HfFeCo3Ni3 (P4mm)

HfFeCo3Ni3 was derived from MnFeCo3Ni3 (P4mm; itself made from Ni3Fe by substitution) by replacing Mn by Hf.

The geometry is from PBE (GPAW, 650 eV cutoff) under symmetry constraints. Values from the machine-learned potential PET-OMat-S follow a separate relaxation.

Computing times, on virtual CPUs of a shared server
Method | k-points | Work | Runs | Total CPU time
PBE (GPAW) | 10×10×5 | 4 cells of 8 atoms, relaxed | 25 | 8.3 h
PET-OMat-S | n/a | 4 cells of 8 atoms, relaxed, with phonons and elastic constants | 198 | 1.1 min
This crystal was computed as one of a series. A total includes any relaxation, mostly from another method's geometry, and further runs for band edges, spin states, other properties or references, whose cells and meshes can differ.

The density of states is a broadened average over interpolated bands, and can be 20% or more from the value at the Fermi level itself. The spins were started parallel, and another order may lie lower.

{"space_group": "P4mm (No. 99)", "abc_angstrom": [3.664, 3.664, 7.239], "angles": [90, 90, 90], "sites": [["Hf", "1a", 0, 0, 0.0004], ["Fe", "1a", 0, 0, 0.4963], ["Co", "2c", 0, 0.5, 0.2679], ["Co", "1b", 0.5, 0.5, 0.4989], ["Ni", "2c", 0, 0.5, 0.7343], ["Ni", "1b", 0.5, 0.5, 0.9999]]}

Property | Method and value
Formation energy (eV/atom) | PBE gives −0.180, PET-OMat-S gives −0.191
Spin moment per atom (μB) | PBE gives 0.98
Volume per atom (Å³) | PBE gives 12.15, PET-OMat-S gives 11.95
Bulk modulus (GPa) | PET-OMat-S gives 173
Density of states at E_F (states/eV per atom) | PBE gives 0.79

It has no band gap in PBE, and the states at the Fermi level are mainly Co d and Ni d.

At 0 K, PET-OMat-S finds no imaginary vibration in a supercell of 32 atoms.